Relaxed structures: TiSi5C6

One point defect at a time was put into TiSi5C6: C vacancy (site 1 of 6); C vacancy (site 5 of 6); H interstitial. The perfect cell has 48 atoms. Its lattice was held, and the atoms relaxed.

TiSi5C6 (P3m1), relaxed in PBEsol (VASP):
{"group": "P3m1", "cell": {"a": 3.108, "c": 15.427}, "sites": [["C", "1a", 0, 0, 0.1355], ["C", "1a", 0, 0, 0.6234], ["C", "1b", "1/3", "2/3", 0.2973], ["C", "1b", "1/3", "2/3", 0.9484], ["C", "1c", "2/3", "1/3", 0.4599], ["C", "1c", "2/3", "1/3", 0.7861], ["Si", "1a", 0, 0, 0.5002], ["Si", "1b", "1/3", "2/3", 0.1738], ["Si", "1b", "1/3", "2/3", 0.8266], ["Si", "1c", "2/3", "1/3", 0.3371], ["Si", "1c", "2/3", "1/3", 0.6633], ["Ti", "1a", 0, 0, 0.0022]]}

A neutral C vacancy (site 1 of 6) in TiSi5C6 (P3m1), 48-atom cell, spin-polarized, relaxed in PBEsol (VASP):
{"group": "P3m1", "cell": {"a": 6.215, "c": 15.427}, "sites": [["C", "1a", 0, 0, 0.3771], ["C", "1b", "1/3", "2/3", 0.2121], ["C", "1b", "1/3", "2/3", 0.5418], ["C", "1c", "2/3", "1/3", 0.0532], ["C", "1c", "2/3", "1/3", 0.7029], ["C", "3d", 0.0005, 0.5002, 0.3768], ["C", "3d", 0.1604, 0.3208, 0.0497], ["C", "3d", 0.1652, 0.3304, 0.7046], ["C", "3d", 0.3328, 0.1664, 0.214], ["C", "3d", 0.333, 0.1665, 0.5407], ["C", "3d", 0.5022, 0.0043, 0.8652], ["Si", "1a", 0, 0, 0.4998], ["Si", "1b", "1/3", "2/3", 0.3354], ["Si", "1b", "1/3", "2/3", 0.6649], ["Si", "1c", "2/3", "1/3", 0.1739], ["Si", "1c", "2/3", "1/3", 0.826], ["Si", "3d", 0.0002, 0.5001, 0.4999], ["Si", "3d", 0.1657, 0.3313, 0.1718], ["Si", "3d", 0.1695, 0.3391, 0.8278], ["Si", "3d", 0.3328, 0.1664, 0.3364], ["Si", "3d", 0.334, 0.167, 0.6632], ["Ti", "1a", 0, 0, 0.9838], ["Ti", "3d", 0.5002, 0.0003, 0.9996]]}

A neutral C vacancy (site 5 of 6) in TiSi5C6 (P3m1), 48-atom cell, relaxed in PBEsol (VASP):
{"group": "P3m1", "cell": {"a": 6.215, "c": 15.427}, "sites": [["C", "1a", 0, 0, 0.2146], ["C", "1b", "1/3", "2/3", 0.0526], ["C", "1b", "1/3", "2/3", 0.7022], ["C", "1c", "2/3", "1/3", 0.3772], ["C", "1c", "2/3", "1/3", 0.8612], ["C", "3d", 0.1666, 0.3332, 0.8631], ["C", "3d", 0.1666, 0.3332, 0.3773], ["C", "3d", 0.333, 0.1665, 0.7004], ["C", "3d", 0.334, 0.167, 0.0523], ["C", "3d", 0.5001, 0.0001, 0.2146], ["C", "3d", 0.5014, 0.0028, 0.5411], ["Si", "1a", 0, 0, 0.3362], ["Si", "1a", 0, 0, 0.6658], ["Si", "1b", "1/3", "2/3", 0.1731], ["Si", "1b", "1/3", "2/3", 0.8267], ["Si", "1c", "2/3", "1/3", 0.4993], ["Si", "3d", 0.0013, 0.5007, 0.6633], ["Si", "3d", 0.1723, 0.3446, 0.4991], ["Si", "3d", 0.3315, 0.1657, 0.8269], ["Si", "3d", 0.3334, 0.1667, 0.1729], ["Si", "3d", 0.5004, 0.0008, 0.3361], ["Ti", "1c", "2/3", "1/3", 0.998], ["Ti", "3d", 0.1667, 0.3334, 0.9988]]}

A neutral H interstitial in TiSi5C6 (P3m1), 48-atom cell, relaxed in PBEsol (VASP):
49
Lattice="6.2153 0 0 -3.1076 5.3826 0 0 0 15.4268" pbc="T T T"
C -0.088 1.707 0.847
C 3.099 1.77 0.784
C 1.56 4.435 0.784
C -1.535 4.46 0.772
H 5.112 1.121 0.898
Si 0.044 1.783 2.73
Si 3.132 1.78 2.661
Si -1.528 4.464 2.653
Si 1.585 4.459 2.661
C 1.592 0.873 3.296
C 4.69 0.877 3.289
C 0.03 3.579 3.296
C 3.139 3.57 3.287
Si 1.587 0.875 5.19
Si 4.689 0.876 5.184
Si 0.029 3.573 5.19
Si 3.138 3.569 5.18
C -1.524 2.671 5.793
C 1.584 2.672 5.791
C -3.078 5.363 5.793
C 0.031 5.364 5.8
Si -1.524 2.672 7.693
Si 1.585 2.673 7.69
Si -3.078 5.363 7.693
Si 0.031 5.364 7.697
C 1.584 0.879 8.307
C 4.693 0.879 8.313
C 0.031 3.569 8.307
C 3.138 3.569 8.307
Si 1.585 0.88 10.201
Si 4.693 0.878 10.209
Si 0.032 3.569 10.201
Si 3.138 3.569 10.201
C 0.034 1.777 10.814
C 3.136 1.777 10.812
C -1.522 4.467 10.803
C 1.585 4.464 10.812
Si 0.032 1.776 12.718
Si 3.133 1.775 12.717
Si -1.521 4.468 12.702
Si 1.581 4.462 12.717
C -1.525 2.674 13.285
C 1.586 2.673 13.332
C -3.076 5.361 13.285
C 0.03 5.363 13.294
Ti 4.621 2.704 15.328
Ti 3.13 5.286 15.328
Ti 1.507 2.628 15.403
Ti 0.011 5.353 15.35
